Hexagonal AuBeSb from first principles

This crystal was derived from LiBeSb (P63mc) by replacing Li by Au.

The geometry is from PBEsol (VASP, 520 eV cutoff) under symmetry constraints. Values from the machine-learned potential PET-MAD-S 1.6, LAK (VASP) and PBEsol+D3(BJ) (Quantum ESPRESSO) follow a separate relaxation.

Computing times, on virtual CPUs of a shared server
Method | k-points | One run
PBEsol (VASP) | 9×9×5 | not given
PBEsol+D3(BJ) (Quantum ESPRESSO) | 9×9×5 | 1.9 min on 1 CPU
LAK (VASP) | 9×9×5 | not given
HSE03 (VASP) | 5×5×3 | not given
PET-MAD-S 1.6 | n/a | under 1 s on 1 CPU
One run is the wall time to compute the 6-atom cell from scratch, at fixed geometry with those k-points, plus any analysis of its bands, orbitals and charges, which differs between methods.

The density of states is a broadened average over interpolated bands, and can be 20% or more from the value at the Fermi level itself.

{"space_group": "P63mc (No. 186)", "abc_angstrom": [4.336, 4.336, 7.221], "angles": [90, 90, 120], "sites": [["Au", "2a", 0, 0, 0.048], ["Be", "2b", 0.3333, 0.6667, 0.083], ["Sb", "2b", 0.3333, 0.6667, 0.419]]}

Formation energy (eV/atom): PBEsol gives 0.038, PET-MAD-S 1.6 gives 0.060, LAK gives 0.066, PBEsol+D3(BJ) gives 0.096
Volume per atom (Å³): PBEsol gives 19.60, PET-MAD-S 1.6 gives 20.45, LAK gives 21.20, PBEsol+D3(BJ) gives 18.65
Bulk modulus (GPa): PBEsol gives 72, PET-MAD-S 1.6 gives 70
Density of states at E_F (states/eV per atom): PBEsol gives 0.13, LAK gives 0.10, PBEsol+D3(BJ) gives 0.13
Shear modulus (GPa): PBEsol gives 24, PET-MAD-S 1.6 gives 15
Debye temperature from elasticity (K): PBEsol gives 201, PET-MAD-S 1.6 gives 162

It has no band gap in PBEsol, and the states at the Fermi level are mainly Sb p, Au p and Au d.

At 0 K, PET-MAD-S 1.6 finds no imaginary vibration in a supercell of 24 atoms. In PBEsol it is unstable against its elements.